Relaxed structures: Ge3Si

In Ge3Si, every Si atom was replaced by C or Sn. Each began in the structure of Ge3Si, and the atoms and the lattice relaxed within its symmetry.

Ge3Sn (P-4m2), relaxed in PBE (GPAW):
{"group": "P-4m2", "cell": {"a": 4.23, "c": 6.009}, "sites": [["Ge", "1d", 0, 0, 0.5], ["Ge", "2g", 0, 0.5, 0.2668], ["Sn", "1b", 0.5, 0.5, 0]]}
